Tetragonal BaAl2AgGe from first principles

BaAl2AgGe was derived from BaMg2AgGe (I4mm) by replacing Mg by Al.

Method
r2SCAN: meta-GGA DFT (our DFT code), gave the structure
PBEsol: plane-wave DFT (our DFT code), relaxed for itself

Computing times, on virtual CPUs of a shared AMD EPYC server
Method | k-points | One run
r2SCAN (our DFT code) | 9×9×9 | 62 s on 1 CPU
PBEsol (our DFT code) | 9×9×9 | 36 s on 1 CPU
MS2 (VASP) | 9×9×9 | not given
HSE06 (our DFT code) | 7×7×7 | 49 s on 4 CPUs
One run is the wall time to compute the 5-atom cell from scratch, at fixed geometry with those k-points, plus any analysis of its bands, orbitals and charges, which differs between methods.

The plasma energy is the unscreened one, from the bands' slopes on the Fermi surface, which was sampled on a fine grid of its own, and not on the k-mesh. It is not the plasmon's energy, which is shifted by transitions between bands. Among metals that have been measured, Drude fits to optical data mostly come within 10% of such values for simple and noble metals. They are up to about 40% lower for transition metals and their compounds, and lower still for strongly correlated ones. The mean over directions is a root mean square, and can be far from the value in any one direction: here the values in the basal plane and along c differ by a factor of up to 3.4. The resistivity is only the part that phonons cause in a perfect, ordered crystal, by the Boltzmann equation with harmonic phonons and no thermal expansion. In tests, half of 74 compounds measured 1.1 to 2 times r2SCAN's value, or 1.2 to 2.1 times PBEsol's, in part from their defects. A quarter measured more, carbides often several times as much, and a few about a third less than was computed. The mean over directions is the inverse of the mean conductivity, and is near a polycrystal's value.

Structure
The crystal is tetragonal, I4mm (No. 107), with a = 4.402 Å, c = 11.772 Å. Its sites are Al 4b (0, 1/2, 0.2543); Ge 2a (0, 0, 0.3906); Ag 2a (0, 0, 0.6332); Ba 2a (0, 0, 0.0006).

Properties
Property | Method and value
Formation energy (eV/atom) | r2SCAN gives −0.395, PBEsol gives −0.402
Volume per atom (Å³) | r2SCAN gives 22.81, PBEsol gives 22.05
Resistivity from phonons at 300 K (mean over directions), in μΩ cm | r2SCAN gives 23.0, PBEsol gives 23.1
Drude plasma energy (mean over directions), in eV | r2SCAN gives 3.89, PBEsol gives 3.65

It has no band gap in r2SCAN. It has none in HSE06 either.

Stability
At 0 K, r2SCAN finds no imaginary vibration in a supercell of 135 atoms.